Computed properties of SnPbGe2 (Pm)

This crystal was built from SnSiGe2 (Pm; itself made from Ge by substitution) by replacing Si by Pb.

We optimised the atoms and lattice with plane-wave r2SCAN in our DFT code, keeping the symmetry. We then ran AM05 (VASP) on the result. For comparison we relaxed it with PBEsol (our DFT code) and the machine-learned potential PET-MAD-S 1.6.

Computing times, on virtual CPUs of a shared Intel Xeon (Granite Rapids) server
Method | k-points | One run
r2SCAN (our DFT code) | 6×9×5 | 5.6 min on 2 CPUs
PBEsol (our DFT code) | 6×9×5 | 3.8 min on 2 CPUs
AM05 (VASP) | 6×9×5 | not given
PET-MAD-S 1.6 | n/a | under 1 s on 1 CPU
One run is the wall time to compute the 8-atom cell from scratch, at fixed geometry with those k-points, plus any analysis of its bands, orbitals and charges, which differs between methods.

The density of states is a broadened average over interpolated bands, and can be 20% or more from the value at the Fermi level itself.

Property | Method and value
Formation energy (eV/atom) | r2SCAN gives 0.167, PBEsol gives 0.187, PET-MAD-S 1.6 gives 0.150
Volume per atom (Å³) | r2SCAN gives 30.12, PBEsol gives 29.81, PET-MAD-S 1.6 gives 30.46
Bulk modulus (GPa) | PET-MAD-S 1.6 gives 47
Density of states within 0.4 eV of E_F (states/eV per atom) | r2SCAN gives 0.17, PBEsol gives 0.23, AM05 gives 0.22

It has no band gap in r2SCAN, and the states at the Fermi level are mainly Ge p, Pb p and Sn p.

At 0 K, r2SCAN finds no imaginary vibration at the zone centre. In r2SCAN it is unstable against its elements.

{"space_group": "Pm (No. 6)", "abc_angstrom": [7.226, 4.321, 7.719], "angles": [90, 90.12, 90], "sites": [["Pb", "1a", 0.4616, 0, 0.3411], ["Pb", "1a", 0.0542, 0, 0.354], ["Ge", "1b", 0.5611, 0.5, 0.1487], ["Ge", "1a", 0.9295, 0, 0.6883], ["Ge", "1a", 0.5816, 0, 0.6796], ["Ge", "1b", 0.0554, 0.5, 0.8204], ["Sn", "1b", 0.9252, 0.5, 0.141], ["Sn", "1b", 0.4313, 0.5, 0.827]]}